Crystal record: KAlGeO4 (P31c)

The starting structure is that of KAlSiO4 (P31c), with Si replaced by Ge.

Method
VASP relaxed the cell in PBEsol, with PBE PAW potentials (O, Al, K_sv, Ge_d), a 520 eV cutoff, Gaussian smearing of 0.02 eV. A copy was also relaxed with the machine-learned potential MACE-MPA-0+D3(BJ).

Computing times, on virtual CPUs of a shared server
Method | k-points | One run
PBEsol (VASP) | 5×5×3 | not given
MS2 (GPAW) | 5×5×3 | 9.6 min on 4 CPUs
r2SCAN0 (VASP) | 3×3×2 | not given
MACE-MPA-0+D3(BJ) | n/a | under 1 s on 1 CPU
One run is the wall time to compute the 14-atom cell from scratch, at fixed geometry with those k-points, plus any analysis of its bands, orbitals and charges, which differs between methods.

Structure
Trigonal, P31c (No. 159), with a = 5.239 Å, c = 9.059 Å
O 2b (2/3, 1/3, 0.248), 6c (0.0007, 0.3635, 0.498)
Al 2b (2/3, 1/3, 0.440)
K 2a (0, 0, 0.250)
Ge 2b (2/3, 1/3, 0.056)

Al has 4 O at 1.74 to 1.76 Å; Ge has 4 O at 1.74 to 1.75 Å.

Properties
Property | PBEsol | MACE-MPA-0+D3(BJ)
Formation energy (eV/atom) | −2.336 | −2.470
Long-wavelength refractive index | 1.63 | n/a

Stability
At 0 K, PBEsol finds it unstable, with imaginary vibration at the zone centre (down to 71i cm⁻¹).